Relaxed structures: LaNi2As2

Biaxial strain was applied to LaNi2As2 in the (001) plane. Positive strain is tensile. Indices refer to the conventional cell of the ordered crystal (P4/nmm). The atoms and the rest of the lattice relaxed, so that the only stress is the imposed one.

LaNi2As2 (P4/nmm), -1.2% biaxial strain in the (001) plane, relaxed in PBE (VASP):
{"group": "P4/nmm", "origin": 2, "cell": {"a": 4.221, "c": 9.609}, "sites": [["As", "2a", 0.25, 0.75, 0], ["As", "2c", 0.25, 0.25, 0.3715], ["La", "2c", 0.25, 0.25, 0.7472], ["Ni", "2b", 0.25, 0.75, 0.5], ["Ni", "2c", 0.25, 0.25, 0.1185]]}

LaNi2As2 (P4/nmm), -2.4% biaxial strain in the (001) plane, relaxed in PBE (VASP):
{"group": "P4/nmm", "origin": 2, "cell": {"a": 4.17, "c": 9.745}, "sites": [["As", "2a", 0.25, 0.75, 0], ["As", "2c", 0.25, 0.25, 0.3712], ["La", "2c", 0.25, 0.25, 0.7474], ["Ni", "2b", 0.25, 0.75, 0.5], ["Ni", "2c", 0.25, 0.25, 0.1208]]}

LaNi2As2 (P4/nmm), -3.6% biaxial strain in the (001) plane, relaxed in PBE (VASP):
{"group": "P4/nmm", "origin": 2, "cell": {"a": 4.119, "c": 9.876}, "sites": [["As", "2a", 0.25, 0.75, 0], ["As", "2c", 0.25, 0.25, 0.3712], ["La", "2c", 0.25, 0.25, 0.7473], ["Ni", "2b", 0.25, 0.75, 0.5], ["Ni", "2c", 0.25, 0.25, 0.1234]]}

LaNi2As2 (P4/nmm), -3.6% biaxial strain in the (001) plane, other dimensions held, relaxed in PBE (VASP):
{"group": "P4/nmm", "origin": 2, "cell": {"a": 4.119, "c": 9.487}, "sites": [["As", "2a", 0.25, 0.75, 0], ["As", "2c", 0.25, 0.25, 0.371], ["La", "2c", 0.25, 0.25, 0.7473], ["Ni", "2b", 0.25, 0.75, 0.5], ["Ni", "2c", 0.25, 0.25, 0.1209]]}
